Relaxed structures: TiNbBi

Superlattices of TiNbBi and TiTaBi were built with (100) interfaces. Each has n planes of Nb and then n of Ta, and n was varied. Each stands free: its atoms and lattice relaxed, so the two kinds of layer share one in-plane lattice. The two pure crystals are given unstrained, in the same structure.

TiNbBi (P4/nmm), relaxed in HSE06:
{"group": "P4/nmm", "origin": 2, "cell": {"a": 3.6, "c": 8.966}, "sites": [["Bi", "2c", 0.25, 0.25, 0.2417], ["Nb", "2c", 0.25, 0.25, 0.5769], ["Ti", "2c", 0.25, 0.25, 0.9197]]}

Ti2TaNbBi2 (P4mm), 1 + 1 superlattice, relaxed in PBEsol:
{"group": "P4mm", "cell": {"a": 3.568, "c": 9.071}, "sites": [["Bi", "1a", 0, 0, 0.7598], ["Bi", "1b", 0.5, 0.5, 0.2401], ["Nb", "1b", 0.5, 0.5, 0.5733], ["Ta", "1a", 0, 0, 0.4259], ["Ti", "1a", 0, 0, 0.0781], ["Ti", "1b", 0.5, 0.5, 0.9229]]}

Ti2TaNbBi2 (P4mm), 1 + 1 superlattice, relaxed in HSE06:
{"group": "P4mm", "cell": {"a": 3.597, "c": 8.991}, "sites": [["Bi", "1a", 0, 0, 0.7594], ["Bi", "1b", 0.5, 0.5, 0.2405], ["Nb", "1b", 0.5, 0.5, 0.5761], ["Ta", "1a", 0, 0, 0.4235], ["Ti", "1a", 0, 0, 0.0802], ["Ti", "1b", 0.5, 0.5, 0.9204]]}

Ti2TaNbBi2 (P21/m), 2 + 2 superlattice, relaxed in PBEsol:
{"group": "P2_1/m", "cell": {"a": 7.14, "b": 3.57, "c": 9.062, "beta": 90.01}, "sites": [["Bi", "2e", 0.1243, 0.75, 0.2413], ["Bi", "2e", 0.3744, 0.25, 0.7607], ["Nb", "2e", 0.1262, 0.75, 0.5735], ["Ta", "2e", 0.3758, 0.25, 0.4256], ["Ti", "2e", 0.1244, 0.75, 0.9232], ["Ti", "2e", 0.3743, 0.25, 0.0791]]}

Ti2TaNbBi2 (P21/m), 2 + 2 superlattice, relaxed in HSE06:
{"group": "P2_1/m", "cell": {"a": 7.193, "b": 3.599, "c": 8.988, "beta": 90.0}, "sites": [["Bi", "2e", 0.1243, 0.75, 0.7585], ["Bi", "2e", 0.3745, 0.25, 0.2397], ["Nb", "2e", 0.1259, 0.75, 0.4242], ["Ta", "2e", 0.3752, 0.25, 0.5767], ["Ti", "2e", 0.1245, 0.75, 0.079], ["Ti", "2e", 0.3743, 0.25, 0.919]]}

TiTaBi (P4/nmm), relaxed in PBEsol:
{"group": "P4/nmm", "origin": 2, "cell": {"a": 3.566, "c": 9.089}, "sites": [["Bi", "2c", 0.25, 0.25, 0.2391], ["Ta", "2c", 0.25, 0.25, 0.5732], ["Ti", "2c", 0.25, 0.25, 0.9223]]}

TiTaBi (P4/nmm), relaxed in HSE06:
{"group": "P4/nmm", "origin": 2, "cell": {"a": 3.596, "c": 9.006}, "sites": [["Bi", "2c", 0.25, 0.25, 0.2396], ["Ta", "2c", 0.25, 0.25, 0.576], ["Ti", "2c", 0.25, 0.25, 0.9202]]}
